Relaxed structures: Zr5AlC2

In Zr5AlC2, every Zr atom was replaced by Ti, Nb or Hf. Each began in the structure of Zr5AlC2, and the atoms and the lattice relaxed within its symmetry.

Ti5AlC2 (P-6m2), held on the lattice of Zr5AlC2, relaxed in r2SCAN:
{"group": "P-6m2", "cell": {"a": 3.304, "c": 15.322}, "sites": [["Al", "1e", "2/3", "1/3", 0], ["C", "2g", 0, 0, 0.2407], ["Ti", "1d", "1/3", "2/3", 0.5], ["Ti", "2h", "1/3", "2/3", 0.1692], ["Ti", "2i", "2/3", "1/3", 0.3172]]}

Ti5AlC2 (P-6m2), held on the lattice of Zr5AlC2, relaxed in PBEsol:
{"group": "P-6m2", "cell": {"a": 3.267, "c": 15.203}, "sites": [["Al", "1e", "2/3", "1/3", 0], ["C", "2g", 0, 0, 0.2409], ["Ti", "1d", "1/3", "2/3", 0.5], ["Ti", "2h", "1/3", "2/3", 0.1688], ["Ti", "2i", "2/3", "1/3", 0.3165]]}
